Relaxed structures: Sn2Si3C2Ge3

In Sn2Si3C2Ge3, one Sn atom in 6 was replaced by Fe, In or Sb. All runs used one cell of 30 atoms, in which the atoms and the lattice relaxed.

Sn2Si3C2Ge3 (C2), relaxed in r2SCAN+rVV10:
{"group": "C2", "cell": {"a": 11.354, "b": 5.251, "c": 8.21, "beta": 132.7}, "sites": [["C", "4c", 0.1862, 0.8685, 0.5578], ["Ge", "2a", 0, 0.7932, 0], ["Ge", "4c", 0.0687, 0.3485, 0.7511], ["Si", "2b", 0, 0.0207, 0.5], ["Si", "4c", 0.1465, 0.6022, 0.3603], ["Sn", "4c", 0.208, 0.1487, 0.1322]]}

Fe substituting for Sn in Sn2Si3C2Ge3 (C2), 1 in 6, spin-polarized, relaxed in r2SCAN:
30
Lattice="-5.5825 0.0374 -6.0008 5.6274 0.0167 -6.0494 -5.5903 -7.8328 0.0598" pbc="T T T"
Fe -1.325 -0.821 -11.098
Ge -3.445 -4.42 -10.565
Si -5.252 -5.736 -9.813
C -1.025 -1.88 -9.395
Si -2.775 -2.678 -9.069
C -4.556 -7.106 -8.637
Si -0.41 -0.508 -8.218
Ge -2.163 -4.399 -7.543
Ge -7.831 -7.008 -7.428
Sn -4 -5.994 -6.763
Sn 1.712 -3.285 -6.831
Sn -4.131 -0.788 -6.747
Ge -0.257 -6.796 -5.99
Ge -5.575 -4.069 -5.988
Ge 0 -1.504 -6.041
Sn -7.148 -5.967 -5.177
Sn -1.569 -3.394 -5.227
Ge -3.149 -7.148 -4.602
Ge -3.398 -1.802 -4.461
Si 0.486 -0.525 -3.899
Si -5.222 -3.106 -3.802
C -6.545 -7.109 -3.339
C -1.058 -4.51 -3.314
Si -2.791 -5.353 -3.006
Si -2.761 -0.074 -2.981
C 1.065 -1.92 -2.678
C -4.518 -4.513 -2.634
Si -0.401 -3.082 -2.16
Si -5.946 -5.725 -2.132
Ge -2.039 -1.576 -1.286

Fe substituting for Sn in Sn2Si3C2Ge3 (C2), 1 in 6, spin-polarized, relaxed in PBEsol:
30
Lattice="-5.5518 0.0216 -5.983 5.55 0.0121 -5.9882 -5.5441 -7.8272 0.0247" pbc="T T T"
Fe -1.228 -0.868 -11.064
Ge -3.441 -4.426 -10.498
Si -5.243 -5.731 -9.743
C -1.041 -1.872 -9.359
Si -2.782 -2.633 -9.064
C -4.552 -7.101 -8.603
Si -0.449 -0.497 -8.2
Ge -2.202 -4.418 -7.572
Ge -7.869 -7.05 -7.416
Sn 1.668 -3.31 -6.806
Sn -4.014 -6.022 -6.705
Sn -4.229 -0.865 -6.676
Ge -5.555 -4.03 -5.986
Ge -0.039 -1.489 -6.022
Ge -0.348 -6.734 -5.913
Sn -7.087 -5.992 -5.19
Sn -1.569 -3.445 -5.233
Ge -3.033 -7.236 -4.602
Ge -3.348 -1.81 -4.402
Si 0.474 -0.532 -3.877
Si -5.19 -3.118 -3.792
C -6.484 -7.118 -3.346
C -1.079 -4.511 -3.29
Si -2.787 -5.363 -3.024
Si -2.74 -0.047 -2.946
C -4.488 -4.528 -2.659
C 1.033 -1.92 -2.674
Si -5.89 -5.736 -2.164
Si -0.435 -3.071 -2.181
Ge -2.02 -1.537 -1.223

Fe substituting for Sn in Sn2Si3C2Ge3 (C2), 1 in 6, spin-polarized, relaxed in r2SCAN+rVV10:
30
Lattice="-5.5659 0.038 -5.9861 5.609 0.018 -6.033 -5.5733 -7.8139 0.0602" pbc="T T T"
Fe -1.31 -0.82 -11.072
Ge -3.435 -4.408 -10.538
Si -5.238 -5.721 -9.786
C -1.023 -1.874 -9.37
Si -2.769 -2.667 -9.047
C -4.544 -7.087 -8.614
Si -0.41 -0.505 -8.196
Ge -2.162 -4.388 -7.527
Ge -7.814 -6.992 -7.409
Sn 1.707 -3.277 -6.814
Sn -3.993 -5.981 -6.74
Sn -4.124 -0.791 -6.725
Ge -0.259 -6.773 -5.973
Ge -5.561 -4.052 -5.974
Ge -0.003 -1.497 -6.025
Sn -7.125 -5.954 -5.165
Sn -1.565 -3.39 -5.216
Ge -3.132 -7.137 -4.591
Ge -3.384 -1.796 -4.445
Si 0.486 -0.523 -3.89
Si -5.206 -3.098 -3.792
C -6.523 -7.092 -3.329
C -1.057 -4.498 -3.304
Si -2.784 -5.34 -3
Si -2.752 -0.068 -2.972
C 1.061 -1.914 -2.671
C -4.505 -4.502 -2.629
Si -0.403 -3.073 -2.156
Si -5.926 -5.711 -2.127
Ge -2.034 -1.567 -1.279

In substituting for Sn in Sn2Si3C2Ge3 (C2), 1 in 6, relaxed in r2SCAN:
30
Lattice="-5.6027 0.0162 -6.0006 5.7239 -0.0006 -6.12 -5.6514 -7.9051 0.07" pbc="T T T"
Ge -3.374 -4.478 -10.579
Si -5.202 -5.801 -9.867
C -0.946 -1.97 -9.372
Si -2.731 -2.742 -9.05
C -4.536 -7.207 -8.687
Si -0.314 -0.545 -8.236
Ge -7.788 -7.095 -7.477
Ge -2.116 -4.49 -7.547
Sn 1.705 -3.385 -6.878
Sn -3.996 -6.057 -6.801
Sn -4.036 -0.776 -6.815
Ge 0.044 -6.777 -6.077
Ge -5.594 -4.148 -6
Ge 0.065 -1.531 -6.047
In 4.151 -0.853 -5.269
Sn -7.197 -6.039 -5.178
Sn -1.558 -3.409 -5.248
Ge -3.362 -7.119 -4.516
Ge -3.435 -1.821 -4.513
Si 0.443 -0.523 -3.878
Si -5.244 -3.154 -3.794
C -1.023 -4.579 -3.371
C -6.657 -7.196 -3.305
Si -2.808 -5.377 -3.004
Si -2.802 -0.094 -3.006
C 1.088 -1.947 -2.694
C -4.564 -4.555 -2.63
Si -0.367 -3.167 -2.195
Si -5.992 -5.783 -2.13
Ge -2.135 -1.793 -1.481

In substituting for Sn in Sn2Si3C2Ge3 (C2), 1 in 6, relaxed in PBEsol:
30
Lattice="-5.5522 0.0147 -5.9743 5.7006 0.0003 -6.1197 -5.6163 -7.8887 0.0825" pbc="T T T"
Ge -3.318 -4.473 -10.523
Si -5.154 -5.79 -9.82
C -0.917 -1.966 -9.341
Si -2.696 -2.702 -9.025
C -4.487 -7.191 -8.665
Si -0.28 -0.542 -8.233
Ge -2.099 -4.489 -7.554
Ge -7.733 -7.092 -7.466
Sn 1.699 -3.398 -6.863
Sn -3.967 -6.065 -6.766
Sn -4.009 -0.791 -6.778
Ge 0.039 -6.742 -6.059
Ge -5.543 -4.11 -5.975
Ge 0.081 -1.502 -6.033
In 4.15 -0.876 -5.276
Sn -7.127 -6.043 -5.16
Sn -1.523 -3.422 -5.244
Ge -3.315 -7.121 -4.474
Ge -3.387 -1.827 -4.467
Si 0.437 -0.52 -3.851
Si -5.209 -3.151 -3.757
C -1.008 -4.57 -3.354
C -6.608 -7.182 -3.276
Si -2.781 -5.339 -2.993
Si -2.778 -0.057 -2.993
C 1.084 -1.941 -2.698
C -4.529 -4.552 -2.623
Si -0.351 -3.159 -2.208
Si -5.939 -5.776 -2.127
Ge -2.13 -1.794 -1.495

In substituting for Sn in Sn2Si3C2Ge3 (C2), 1 in 6, relaxed in r2SCAN+rVV10:
30
Lattice="-5.5837 0.0158 -5.9839 5.7074 -0.0014 -6.1057 -5.6334 -7.8878 0.0705" pbc="T T T"
Ge -3.359 -4.471 -10.551
Si -5.184 -5.789 -9.839
C -0.941 -1.967 -9.345
Si -2.721 -2.734 -9.029
C -4.52 -7.192 -8.665
Si -0.311 -0.545 -8.215
Ge -7.764 -7.081 -7.458
Ge -2.111 -4.482 -7.531
Sn 1.7 -3.381 -6.86
Sn -3.984 -6.047 -6.781
Sn -4.025 -0.777 -6.794
Ge 0.045 -6.758 -6.061
Ge -5.575 -4.136 -5.984
Ge 0.067 -1.526 -6.031
In 4.143 -0.856 -5.258
Sn -7.171 -6.028 -5.166
Sn -1.552 -3.404 -5.238
Ge -3.345 -7.105 -4.502
Ge -3.42 -1.817 -4.499
Si 0.443 -0.522 -3.867
Si -5.227 -3.147 -3.784
C -1.02 -4.569 -3.361
C -6.633 -7.18 -3.295
Si -2.798 -5.362 -2.996
Si -2.792 -0.09 -2.998
C 1.086 -1.944 -2.688
C -4.548 -4.545 -2.624
Si -0.365 -3.16 -2.19
Si -5.971 -5.769 -2.125
Ge -2.13 -1.789 -1.477

Sb substituting for Sn in Sn2Si3C2Ge3 (C2), 1 in 6, relaxed in r2SCAN:
30
Lattice="-5.6315 0.0012 -6.077 5.7035 0.0011 -6.1518 -5.6674 -7.8509 0.0391" pbc="T T T"
Ge -3.412 -4.441 -10.68
Si -5.236 -5.768 -9.974
C -1.006 -1.921 -9.495
Si -2.791 -2.737 -9.149
C -4.567 -7.149 -8.784
Si -0.335 -0.525 -8.305
Ge -7.822 -7.045 -7.58
Ge -2.135 -4.425 -7.621
Sn -4.011 -6.011 -6.905
Sn 1.649 -3.412 -6.93
Sn -4 -0.819 -6.894
Ge 0.046 -6.786 -6.103
Ge -5.631 -4.132 -6.07
Ge 0.041 -1.525 -6.113
Sn -7.24 -6.023 -5.26
Sn -1.575 -3.404 -5.285
Sb 4.051 -0.823 -5.341
Ge -3.461 -7.016 -4.562
Ge -3.442 -1.816 -4.537
Si -5.254 -3.158 -3.86
Si 0.41 -0.548 -3.908
C -6.686 -7.155 -3.37
C -1.03 -4.537 -3.394
Si -2.82 -0.068 -3.064
Si -2.798 -5.333 -3.019
C -4.596 -4.553 -2.667
C 1.075 -1.929 -2.719
Si -6.041 -5.775 -2.172
Si -0.357 -3.15 -2.208
Ge -2.215 -1.823 -1.611

Sb substituting for Sn in Sn2Si3C2Ge3 (C2), 1 in 6, relaxed in PBEsol:
30
Lattice="-5.574 0.0007 -6.0497 5.6773 0.0025 -6.1538 -5.6268 -7.8402 0.0543" pbc="T T T"
Ge -3.344 -4.446 -10.62
Si -5.183 -5.761 -9.925
C -0.975 -1.915 -9.475
Si -2.744 -2.701 -9.124
C -4.514 -7.14 -8.759
Si -0.303 -0.525 -8.304
Ge -7.759 -7.041 -7.568
Ge -2.113 -4.426 -7.624
Sn -3.976 -6.024 -6.87
Sn 1.647 -3.432 -6.907
Sn -3.961 -0.838 -6.857
Ge 0.061 -6.752 -6.089
Ge 0.058 -1.501 -6.103
Ge -5.573 -4.1 -6.042
Sb 4.039 -0.84 -5.353
Sn -1.539 -3.421 -5.279
Sn -7.159 -6.038 -5.24
Ge -3.414 -7.009 -4.516
Ge -3.391 -1.822 -4.489
Si 0.408 -0.548 -3.888
Si -5.22 -3.153 -3.825
C -1.012 -4.529 -3.377
C -6.625 -7.146 -3.338
Si -2.772 -5.287 -3.001
Si -2.789 -0.031 -3.05
C -4.56 -4.544 -2.657
C 1.075 -1.925 -2.72
Si -5.981 -5.768 -2.165
Si -0.336 -3.146 -2.214
Ge -2.212 -1.832 -1.633

Sb substituting for Sn in Sn2Si3C2Ge3 (C2), 1 in 6, relaxed in r2SCAN+rVV10:
30
Lattice="-5.6126 0.0014 -6.061 5.6877 0.0031 -6.1387 -5.6513 -7.8324 0.042" pbc="T T T"
Ge -3.396 -4.431 -10.65
Si -5.219 -5.753 -9.948
C -1.001 -1.915 -9.473
Si -2.78 -2.726 -9.126
C -4.552 -7.131 -8.761
Si -0.331 -0.523 -8.285
Ge -7.8 -7.027 -7.56
Ge -2.129 -4.413 -7.603
Sn -3.999 -5.999 -6.884
Sn 1.646 -3.407 -6.911
Sn -3.988 -0.818 -6.874
Ge 0.046 -6.763 -6.087
Ge -5.613 -4.118 -6.053
Ge 0.044 -1.519 -6.099
Sn -1.568 -3.398 -5.274
Sb 4.042 -0.82 -5.332
Sn -7.215 -6.012 -5.246
Ge -3.449 -6.998 -4.547
Ge -3.428 -1.811 -4.524
Si 0.409 -0.546 -3.899
Si -5.238 -3.151 -3.85
C -6.666 -7.139 -3.358
C -1.026 -4.525 -3.384
Si -2.81 -0.064 -3.055
Si -2.79 -5.315 -3.01
C -4.582 -4.542 -2.66
C 1.072 -1.924 -2.712
Si -6.022 -5.761 -2.165
Si -0.355 -3.142 -2.2
Ge -2.211 -1.818 -1.606
